Relaxed structures: Mo3Al

The amount of Nb in Mo3Al was varied, by putting it in place of one Al atom in cells of 32 and 16 atoms. In each cell the atoms and the lattice relaxed.

Mo3Al (Pm-3n), relaxed in MS-PBEl (VASP):
{"group": "Pm-3n", "cell": {"a": 4.946}, "sites": [["Al", "2a", 0, 0, 0], ["Mo", "6c", 0, 0.5, 0.25]]}

Nb substituting for Al in Mo3Al (Pm-3n), 12.5% Nb, relaxed in r2SCAN (VASP):
{"group": "Im-3", "cell": {"a": 9.94}, "sites": [["Al", "6b", 0, 0, 0.5], ["Al", "8c", 0.25, 0.25, 0.25], ["Mo", "24g", 0, 0.2481, 0.3748], ["Mo", "24g", 0, 0.2532, 0.1255], ["Nb", "2a", 0, 0, 0]]}

Nb substituting for Al in Mo3Al (Pm-3n), 12.5% Nb, relaxed in PBEsol (GPAW):
{"group": "Im-3", "cell": {"a": 9.878}, "sites": [["Al", "6b", 0, 0, 0.5], ["Al", "8c", 0.25, 0.25, 0.25], ["Mo", "24g", 0, 0.2483, 0.3749], ["Mo", "24g", 0, 0.2528, 0.1254], ["Nb", "2a", 0, 0, 0]]}

Nb substituting for Al in Mo3Al (Pm-3n), 12.5% Nb, relaxed in AM05 (VASP):
{"group": "Im-3", "cell": {"a": 9.864}, "sites": [["Al", "6b", 0, 0, 0.5], ["Al", "8c", 0.25, 0.25, 0.25], ["Mo", "24g", 0, 0.2484, 0.3749], ["Mo", "24g", 0, 0.253, 0.1255], ["Nb", "2a", 0, 0, 0]]}

Nb substituting for Al in Mo3Al (Pm-3n), 12.5% Nb, relaxed in MS-PBEl (VASP):
{"group": "Im-3", "cell": {"a": 9.931}, "sites": [["Al", "6b", 0, 0, 0.5], ["Al", "8c", 0.25, 0.25, 0.25], ["Mo", "24g", 0, 0.2482, 0.3748], ["Mo", "24g", 0, 0.253, 0.1254], ["Nb", "2a", 0, 0, 0]]}

Nb substituting for Al in Mo3Al (Pm-3n), 25% Nb, relaxed in r2SCAN (VASP):
{"group": "Fm-3", "cell": {"a": 9.975}, "sites": [["Al", "4b", 0, 0, 0.5], ["Al", "8c", 0.25, 0.25, 0.25], ["Mo", "48h", 0, 0.2467, 0.374], ["Nb", "4a", 0, 0, 0]]}

Nb substituting for Al in Mo3Al (Pm-3n), 25% Nb, relaxed in PBEsol (GPAW):
{"group": "Fm-3", "cell": {"a": 9.91}, "sites": [["Al", "4b", 0, 0, 0.5], ["Al", "8c", 0.25, 0.25, 0.25], ["Mo", "48h", 0, 0.2471, 0.3741], ["Nb", "4a", 0, 0, 0]]}

Nb substituting for Al in Mo3Al (Pm-3n), 25% Nb, relaxed in AM05 (VASP):
{"group": "Fm-3", "cell": {"a": 9.898}, "sites": [["Al", "4b", 0, 0, 0.5], ["Al", "8c", 0.25, 0.25, 0.25], ["Mo", "48h", 0, 0.2469, 0.3741], ["Nb", "4a", 0, 0, 0]]}

Nb substituting for Al in Mo3Al (Pm-3n), 25% Nb, relaxed in MS-PBEl (VASP):
{"group": "Fm-3", "cell": {"a": 9.965}, "sites": [["Al", "4b", 0, 0, 0.5], ["Al", "8c", 0.25, 0.25, 0.25], ["Mo", "48h", 0, 0.2469, 0.3742], ["Nb", "4a", 0, 0, 0]]}
